Al4RuCo4Ni (P4/mmm)

Al4RuCo4Ni was modelled from Ti4RuCo4Ni (P4/mmm; itself made from Ti4Co5Ni by substitution) by replacing Ti by Al.

How was it computed?
Structure relaxed by PBEsol in the program VASP. Relaxed separately: the machine-learned potential PET-OMat-S.

Computing times, on virtual CPUs of a shared Intel Xeon server
Method | k-points | One run
PBEsol (VASP) | 11×11×3 | 2.9 min on 4 CPUs
PET-OMat-S | n/a | under 1 s on 1 CPU
One run is the wall time to compute the 10-atom cell from scratch, at fixed geometry with those k-points, plus any analysis of its bands, orbitals and charges, which differs between methods.

In a related crystal, the spin moment per atom still moved on a denser k-mesh. The density of states is a broadened average over interpolated bands, and can be 20% or more from the value at the Fermi level itself. The spins were started parallel, and another order may lie lower.

What does the calculation predict?
Property | PBEsol | PET-OMat-S
Formation energy (eV/atom) | −0.442 | −0.432
Spin moment per atom (μB) | 0.22 | n/a
Volume per atom (Å³) | 11.55 | 11.93
Bulk modulus (GPa) | n/a | 177
Density of states at E_F (states/eV per atom) | 0.75 | n/a

It has no band gap in PBEsol, and the states at the Fermi level are mainly Co d and Ni d.

What is known of its stability?
At 0 K, PET-OMat-S finds it unstable, with imaginary vibration in a supercell of 40 atoms (down to 35i cm⁻¹).

Where are the atoms?
The crystal is tetragonal (P4/mmm). Its primitive cell in extended XYZ format, in Å:
10
Lattice="-2.8707 0 0 0 -2.8707 0 0 0 14.0187" pbc="T T T"
Al -1.435 -1.435 2.676
Al -1.435 -1.435 5.495
Al -1.435 -1.435 8.524
Al -1.435 -1.435 11.343
Co 0 0 12.736
Co 0 0 1.282
Co 0 0 4.071
Co 0 0 9.948
Ni -1.435 -1.435 0
Ru 0 0 7.009